Crystal record: LaNi9Si4 (I4/mcm)

The starting structure is Materials Project mp-11726.

Method
VASP relaxed the atoms and the lattice in PBE, with PBE PAW potentials (Si, Ni_pv, La), a 520 eV cutoff, Gaussian smearing of 0.1 eV and 5×5×5 k-points along the computed cell's own vectors. The spins are collinear and spin–orbit coupling is left out, so no moment has an orbital part. An atom's moment is the part within a sphere round it, so the atoms' moments needn't add up to the cell's.

Computing times, on virtual CPUs of a shared Intel Xeon server
Method | k-points | Work | Runs | Total CPU time
PBE (VASP) | 5×5×5 | 1 cell of 28 atoms, relaxed | 2 | 3 h
A total includes any relaxation, mostly from another method's geometry, and further runs for band edges, spin states, other properties or references, whose cells and meshes can differ.

The PBE formation energy is against the pure elements, each relaxed by the same method, and has no fitted corrections. In a test on known compounds, such values lay typically 0.05 eV per atom from measured enthalpies, and over 0.18 in one case of ten. It doesn't show whether the crystal is stable against other compounds.

Structure
The crystal is tetragonal (I4/mcm). Its 28-atom cell in JSON:
{"lattice_angstrom": [[-3.9248, 3.9248, 5.7186], [3.9248, -3.9248, 5.7186], [3.9248, 3.9248, -5.7186]], "species": ["Si", "Si", "Si", "Si", "Si", "Si", "Si", "Si", "Ni", "Ni", "Ni", "Ni", "Ni", "Ni", "Ni", "Ni", "Ni", "Ni", "Ni", "Ni", "Ni", "Ni", "Ni", "Ni", "Ni", "Ni", "La", "La"], "fractional": [[0.4467, 0.9467, 0.159], [0.2123, 0.7123, 0.159], [0.7123, 0.5533, 0.5], [0.9467, 0.7877, 0.5], [0.2877, 0.4467, 0.5], [0.7877, 0.2877, 0.841], [0.5533, 0.0533, 0.841], [0.0533, 0.2123, 0.5], [0.5686, 0.7043, 0.2729], [0.7957, 0.9314, 0.7271], [0.3153, 0.8153, 0.761], [0.8153, 0.0543, 0.5], [0.4314, 0.2957, 0.7271], [0.1847, 0.9457, 0.5], [0.4457, 0.6847, 0.5], [0.9457, 0.4457, 0.761], [0.6847, 0.1847, 0.239], [0.0543, 0.5543, 0.239], [0.5, 0.0, 0.5], [0.0, 0.5, 0.5], [0.2957, 0.5686, 0.8643], [0.9314, 0.2043, 0.1357], [0.0686, 0.7957, 0.8643], [0.2043, 0.0686, 0.2729], [0.5543, 0.3153, 0.5], [0.7043, 0.4314, 0.1357], [0.75, 0.75, 0.0], [0.25, 0.25, 0.0]]}

Spin moments in μB, in the same order of atoms:
PBE: 0.00 0.00 0.00 0.00 0.00 0.00 0.00 0.00 0.00 0.00 0.00 0.00 0.00 0.00 0.00 0.00 0.00 0.00 0.00 0.00 0.00 0.00 0.00 0.00 0.00 0.00 0.00 0.00

Results
Net spin moment of the 28-atom cell: PBE gives 0.00 μB
Formation energy: PBE gives −0.588 eV/atom
Volume: PBE gives 12.58 Å³ per atom

In PBE the state given has no atom with a moment of 0.1 μB or more, and no gap or one of under 0.1 eV. Its spins started with sizes of 1.5 μB on Ni. The crystal was relaxed from a start with parallel spins. No antiparallel start was tried, and one might keep its moments. The relaxation kept the symmetry of the atoms and their starting spins. Any distortions of under 0.02 Å were then averaged out.

Experiment
The measured lattice constant a is 7.868 Å (Michor et al., 2002; the middle of 3 reports), while PBE gives 7.850 Å. The measured lattice constant c is 11.467 Å (Michor et al., 2002; the middle of 3 reports), while PBE gives 11.437 Å.